Triclinic B2Al2NAs2P from first principles

B2Al2NAs2P was derived from Ga2Al2NP3 (C2; itself made from GaP by substitution) by replacing Ga by B, then replacing 66.7% of the P by As in an ordered pattern.

Method
Our DFT code relaxed the cell in HSE06, with our DFT code's soft PAW datasets, plane waves to 420 eV, Gaussian smearing of 0.02 eV. That geometry also served for RPA@r2SCAN (VASP). A copy was also relaxed with r2SCAN (our DFT code).

Computing times, on virtual CPUs of a shared AMD EPYC server
Method | k-points | One run
HSE06 (our DFT code) | 6×6×6 | 93 s on 2 CPUs
r2SCAN (our DFT code) | 6×6×6 | 1.7 min on 1 CPU
SCAN (GPAW) | 6×6×6 | not given
MS1 (VASP) | 6×6×6 | not given
HISS (our DFT code) | 3×3×3 | 49 s on 1 CPU
RPA@r2SCAN (VASP) | n/a | not given
One run is the wall time to compute the 8-atom cell from scratch, at fixed geometry with those k-points, plus any analysis of its bands, orbitals and charges, which differs between methods. Semilocal runs correct the energies, forces and stresses of HISS (our DFT code) for a coarse k-mesh, and a single run's time leaves them out. The RPA's time for a cell covers about twenty starts of its program, on the primitive cell and several k-meshes, which count as one run.

The formation energy's elemental references include orthorhombic P. The RPA's numerical error is about 5 meV per atom in a crystal with a clear gap and 15 in one without, or at times three times that, so it doesn't resolve smaller differences.

Structure
The crystal is triclinic (P1). Its primitive cell in extended XYZ format, in Å:
8
Lattice="5.2923 -2.4488 -0.2366 5.3202 2.507 -0.2231 -2.3085 -0.0008 4.3993" pbc="T T T"
N 4.143 -2.087 1.954
Al 2.696 -0.891 2.496
Al 5.562 -0.816 1.511
As 3.007 0.954 4.169
As 2.228 0.66 0.761
P 6.086 0.69 3.183
B -0.692 -0.443 3.475
B 9.019 -0.316 0.403

Properties
Property | Method and value
Band gap (eV) | HSE06 gives 0.68, r2SCAN gives 0.46
Formation energy (eV/atom) | HSE06 gives −0.344, r2SCAN gives −0.357, RPA@r2SCAN gives −0.385
Volume per atom (Å³) | HSE06 gives 14.13, r2SCAN gives 14.26
Harmonic-mean electron mass (m_e) | r2SCAN gives 0.280

In HSE06 the gap is direct. PBEsol in our DFT code disagrees on the band gap, giving 0.00 eV. The hybrid HISS in our DFT code disagrees on the band gap, giving 1.06 eV.

Stability
At 0 K, HSE06 finds no imaginary vibration at the zone centre. Its HSE06 energy of mixing from B2Al2NP3 and B2Al2NAs3 in the C2 structure is −9 meV/atom. In RPA@r2SCAN (VASP), at the HSE06 geometry, this crystal's energy of mixing from B2Al2NP3 and B2Al2NAs3 in the C2 structure is −7.5 meV/atom.